Relaxed structures: C10H6N2O2

In C10H6N2O2, every O atom was replaced by S or Se. Each began in the structure of C10H6N2O2, and the atoms and the lattice relaxed within its symmetry.

C10H6N2O2 (P-1), relaxed in r2SCAN+D3(BJ):
{"group": "P-1", "cell": {"a": 7.343, "b": 8.206, "c": 8.25, "alpha": 68.71, "beta": 66.96, "gamma": 73.64}, "sites": [["C", "2i", 0.1432, 0.2331, 0.606], ["C", "2i", 0.2176, 0.3941, 0.5353], ["C", "2i", 0.2204, 0.369, 0.0307], ["C", "2i", 0.2564, 0.9695, 0.4763], ["C", "2i", 0.2598, 0.679, 0.9396], ["C", "2i", 0.2607, 0.1355, 0.4859], ["C", "2i", 0.293, 0.1885, 0.0031], ["C", "2i", 0.3319, 0.5151, 0.8968], ["C", "2i", 0.3773, 0.3845, 0.3771], ["C", "2i", 0.4958, 0.4915, 0.7492], ["H", "2i", 0.0202, 0.1928, 0.729], ["H", "2i", 0.1612, 0.5049, 0.5921], ["H", "2i", 0.1876, 0.1008, 0.1024], ["H", "2i", 0.3099, 0.1904, 0.8652], ["H", "2i", 0.4402, 0.1379, 0.0217], ["H", "2i", 0.4592, 0.6362, 0.2777], ["N", "2i", 0.1996, 0.8101, 0.9798], ["N", "2i", 0.2564, 0.8335, 0.4636], ["O", "2i", 0.0799, 0.3975, 0.164], ["O", "2i", 0.4045, 0.2252, 0.3468]]}

C10H6N2Se2 (P-1), relaxed in r2SCAN+D3(BJ) (doubtful: two programs disagree under rVV10):
{"group": "P-1", "cell": {"a": 7.791, "b": 8.458, "c": 8.558, "alpha": 75.6, "beta": 68.65, "gamma": 79.01}, "sites": [["C", "2i", 0.0748, 0.35, 0.6871], ["C", "2i", 0.0927, 0.636, 0.6842], ["C", "2i", 0.1604, 0.7982, 0.5901], ["C", "2i", 0.1614, 0.4967, 0.6048], ["C", "2i", 0.3023, 0.5017, 0.4479], ["C", "2i", 0.3847, 0.3763, 0.3531], ["C", "2i", 0.404, 0.7414, 0.8793], ["C", "2i", 0.4542, 0.0398, 0.8152], ["C", "2i", 0.4736, 0.6027, 0.8048], ["C", "2i", 0.488, 0.8806, 0.7832], ["H", "2i", 0.0927, 0.8925, 0.6657], ["H", "2i", 0.1334, 0.8337, 0.4684], ["H", "2i", 0.293, 0.7421, 0.0004], ["H", "2i", 0.3104, 0.7922, 0.56], ["H", "2i", 0.3596, 0.6176, 0.3866], ["H", "2i", 0.4226, 0.4841, 0.8628], ["N", "2i", 0.0031, 0.2306, 0.7448], ["N", "2i", 0.4367, 0.1757, 0.8288], ["Se", "2i", 0.0717, 0.3777, 0.1001], ["Se", "2i", 0.3264, 0.1582, 0.4206]]}

C10H6N2Se2 (P-1), relaxed in rVV10 (doubtful: two programs disagree under rVV10):
{"group": "P-1", "cell": {"a": 7.868, "b": 8.495, "c": 8.5, "alpha": 76.07, "beta": 68.39, "gamma": 79.02}, "sites": [["C", "2i", 0.0793, 0.35, 0.6804], ["C", "2i", 0.0974, 0.6364, 0.6762], ["C", "2i", 0.1656, 0.798, 0.5815], ["C", "2i", 0.1665, 0.496, 0.5964], ["C", "2i", 0.3093, 0.4984, 0.4381], ["C", "2i", 0.3912, 0.7538, 0.8866], ["C", "2i", 0.3923, 0.3712, 0.3436], ["C", "2i", 0.443, 0.0516, 0.8206], ["C", "2i", 0.4621, 0.6127, 0.8139], ["C", "2i", 0.4776, 0.8914, 0.7903], ["H", "2i", 0.0981, 0.8928, 0.6591], ["H", "2i", 0.1385, 0.8337, 0.4585], ["H", "2i", 0.2766, 0.7572, 0.0072], ["H", "2i", 0.3155, 0.7916, 0.5505], ["H", "2i", 0.368, 0.6137, 0.3758], ["H", "2i", 0.4079, 0.4956, 0.8735], ["N", "2i", 0.0076, 0.2305, 0.739], ["N", "2i", 0.425, 0.1887, 0.8329], ["Se", "2i", 0.0709, 0.3742, 0.1045], ["Se", "2i", 0.3289, 0.1526, 0.4137]]}
